Computed properties of Th3Se3H3IBr2 (Cm)

Th3Se3H3IBr2 was built from ThSeHBr (R3m) by replacing 33.3% of the Br by I in an ordered pattern.

How was it computed?
Structure relaxed by r2SCAN+D3(BJ) in a DFT program. Relaxed separately: the hybrid HSE06+D3(BJ) and rVV10.

Computing times, on virtual CPUs of a shared AMD EPYC server
Method | k-points | One run
r2SCAN+D3(BJ) | 5×5×4 | 2.5 min on 1 CPU
rVV10 | 5×5×4 | 93 s on 1 CPU
r2SCAN+rVV10 | 5×5×4 | 1.7 min on 1 CPU
DD-r2SCANH | 3×3×2 | 90 s on 2 CPUs
HSE06+D3(BJ) | 2×2×2 | 70 s on 1 CPU
One run is the wall time to compute the 12-atom cell from scratch, at fixed geometry with those k-points, plus any analysis of its bands, orbitals and charges, which differs between methods. One run of DD-r2SCANH leaves out the run for its permittivity. Semilocal runs correct the energies, forces and stresses of HSE06+D3(BJ) for a coarse k-mesh, and a single run's time leaves them out.

Spin-orbit coupling is left out of the properties listed below, though the crystal holds I and Th. The formation energy's elemental references include the Br2 molecule and the I2 molecule. HSE06+D3(BJ): In tests on layered crystals, this functional made a layer's own lattice about 1% too small, and put the layers about 3% too close. The HSE06+D3(BJ) k-mesh is coarse, which can put its gap about 0.05 eV off.

Where are the atoms?
{"space_group": "Cm (No. 8)", "abc_angstrom": [7.029, 12.174, 7.409], "angles": [90, 108.3, 90], "sites": [["H", "4b", 0.1599, 0.1659, 0.982], ["H", "2a", 0.6624, 0, 0.9825], ["Se", "4b", 0.0821, 0.3329, 0.2492], ["Se", "2a", 0.0818, 0, 0.245], ["I", "2a", 0.8949, 0, 0.682], ["Br", "4b", 0.406, 0.1666, 0.7162], ["Th", "4b", 0.3336, 0.3324, 0.0041], ["Th", "2a", 0.3367, 0, 0.0043]]}

What does the calculation predict?
Property | r2SCAN+D3(BJ) | HSE06+D3(BJ) | rVV10
Band gap (eV) | 2.96 | 3.50 | 2.49
Formation energy (eV/atom) | −1.659 | n/a | −1.484
Volume per atom (Å³) | 25.08 | 23.54 | 25.39
Bulk modulus (GPa) | n/a | 40 | 34

In r2SCAN+D3(BJ) the gap is indirect; the valence edge is mainly Se p; the conduction edge is mainly Th f.

What is known of its stability?
At 0 K, r2SCAN+D3(BJ) finds no imaginary vibration at the zone centre.